Relaxed structures: GeSi3

Biaxial strain was applied to GeSi3 in the (10-10) plane. Positive strain is tensile. The atoms and the rest of the lattice relaxed, so that the only stress is the imposed one.

GeSi3 (P3m1), -2% biaxial strain in the (10-10) plane, relaxed in LDA (VASP):
{"group": "Cm", "cell": {"a": 6.727, "b": 3.764, "c": 6.222, "beta": 90.02}, "sites": [["Ge", "2a", 0.3353, 0, 0.9375], ["Si", "2a", 0.1648, 0.5, 0.4386], ["Si", "2a", 0.1652, 0.5, 0.0656], ["Si", "2a", 0.3347, 0, 0.5583]]}

GeSi3 (P3m1), -1% biaxial strain in the (10-10) plane, relaxed in LDA (VASP):
{"group": "Cm", "cell": {"a": 6.689, "b": 3.802, "c": 6.286, "beta": 90.01}, "sites": [["Ge", "2a", 0.3343, 0, 0.937], ["Si", "2a", 0.1658, 0.5, 0.4379], ["Si", "2a", 0.166, 0.5, 0.0661], ["Si", "2a", 0.334, 0, 0.5589]]}

GeSi3 (P3m1), +1% biaxial strain in the (10-10) plane, relaxed in LDA (VASP):
{"group": "Cm", "cell": {"a": 6.626, "b": 3.879, "c": 6.413, "beta": 90.01}, "sites": [["Ge", "2a", 0.1674, 0.5, 0.9363], ["Si", "2a", 0.1673, 0.5, 0.5598], ["Si", "2a", 0.3326, 0, 0.4369], ["Si", "2a", 0.3327, 0, 0.067]]}

GeSi3 (P3m1), +2% biaxial strain in the (10-10) plane, relaxed in LDA (VASP):
{"group": "Cm", "cell": {"a": 6.597, "b": 3.917, "c": 6.476, "beta": 90.02}, "sites": [["Ge", "2a", 0.1682, 0.5, 0.936], ["Si", "2a", 0.1679, 0.5, 0.5601], ["Si", "2a", 0.3319, 0, 0.4365], ["Si", "2a", 0.3321, 0, 0.0674]]}

GeSi3 (P3m1), +2% biaxial strain in the (10-10) plane, other dimensions held, relaxed in LDA (VASP):
{"group": "Cm", "cell": {"a": 6.652, "b": 3.917, "c": 6.476, "beta": 90.0}, "sites": [["Ge", "2a", 0.1677, 0.5, 0.0637], ["Si", "2a", 0.1675, 0.5, 0.4402], ["Si", "2a", 0.3324, 0, 0.5633], ["Si", "2a", 0.3324, 0, 0.9329]]}
